HgZn3S3Te (Cm)

The starting structure is that of ZnS (P6_3mc), with 1/4 of the S replaced by Te and 1/4 of the Zn replaced by Hg in one ordered arrangement.

PBEsol: plane-wave DFT, gave the structure
HSE06+D3(BJ)-ATM: hybrid DFT, at the PBEsol geometry
MACE-MPA-0: machine-learned potential, relaxed for itself
r2SCAN: meta-GGA DFT, relaxed for itself

Computing times, on virtual CPUs of a shared Intel Xeon (Granite Rapids) server
Method | k-points | One run
PBEsol | 7×7×4 | 3.5 min on 1 CPU
r2SCAN | 7×7×4 | 3.1 min on 1 CPU
HSE06+D3(BJ)-ATM | 4×4×2 | 6.5 min on 1 CPU
MACE-MPA-0 | n/a | under 1 s on 1 CPU
One run is the wall time to compute the 8-atom cell from scratch, at fixed geometry with those k-points, plus any analysis of its bands, orbitals and charges, which differs between methods.

Spin-orbit coupling is left out of the properties listed below, though the crystal holds Hg and Te. The formation energy's elemental references include the S8 molecule.

Property | Method and value
Band gap (eV) | PBEsol gives 0.00, HSE06+D3(BJ)-ATM gives 0.92, r2SCAN gives 0.43
Formation energy (eV/atom) | PBEsol gives −0.506, MACE-MPA-0 gives −0.505, r2SCAN gives −0.633
Volume per atom (Å³) | PBEsol gives 22.61, MACE-MPA-0 gives 23.93, r2SCAN gives 23.12
Bulk modulus (GPa) | MACE-MPA-0 gives 49
Harmonic-mean electron mass (m_e) | r2SCAN gives 0.130
Highest TO phonon at Γ (cm⁻¹) | PBEsol gives 297, MACE-MPA-0 gives 275

It has no band gap in PBEsol. The force field Stillinger-Weber disagrees on the bulk modulus, giving 86 GPa.

At 0 K, PBEsol finds a vibration that is very soft or unstable.

The crystal is monoclinic (Cm). Its primitive cell in extended XYZ format, in Å:
8
Lattice="-3.4791 1.9781 6.635 -3.4791 -1.9781 6.635 6.8905 0 0" pbc="T T T"
S -4.688 0 12.712
S -2.275 0 9.091
S 2.291 0 5.664
Zn -2.298 0 13.005
Zn -2.379 0 6.711
Zn 2.156 0 3.293
Te 4.515 0 2.306
Hg -4.535 0 10.25

Hg has 2 S at 2.47 to 2.54 and 2 Te at 2.71 Å.